Relaxed structures: Fe3Ga

In Fe3Ga, one Ga atom in 8 was replaced by Si, Cd or Pb. All runs used one cell of 32 atoms, in which the atoms and the lattice relaxed.

Fe3Ga (Pm-3n), spin-polarized, relaxed in PBEsol:
{"group": "Pm-3n", "cell": {"a": 4.529}, "sites": [["Fe", "6d", 0, 0.25, 0.5], ["Ga", "2a", 0, 0, 0]]}

Si substituting for Ga in Fe3Ga (Pm-3n), 1 in 8, spin-polarized, relaxed in PBEsol:
{"group": "Im-3", "cell": {"a": 9.033}, "sites": [["Fe", "24g", 0, 0.2457, 0.1243], ["Fe", "24g", 0, 0.2502, 0.3749], ["Ga", "6b", 0, 0, 0.5], ["Ga", "8c", 0.25, 0.25, 0.25], ["Si", "2a", 0, 0, 0]]}

Cd substituting for Ga in Fe3Ga (Pm-3n), 1 in 8, spin-polarized, relaxed in PBEsol:
{"group": "Im-3", "cell": {"a": 9.109}, "sites": [["Cd", "2a", 0, 0, 0], ["Fe", "24g", 0, 0.2492, 0.3748], ["Fe", "24g", 0, 0.2586, 0.1264], ["Ga", "6b", 0, 0, 0.5], ["Ga", "8c", 0.25, 0.25, 0.25]]}

Pb substituting for Ga in Fe3Ga (Pm-3n), 1 in 8, spin-polarized, relaxed in PBEsol:
{"group": "Im-3", "cell": {"a": 9.136}, "sites": [["Fe", "24g", 0, 0.2491, 0.3752], ["Fe", "24g", 0, 0.2626, 0.1275], ["Ga", "6b", 0, 0, 0.5], ["Ga", "8c", 0.25, 0.25, 0.25], ["Pb", "2a", 0, 0, 0]]}
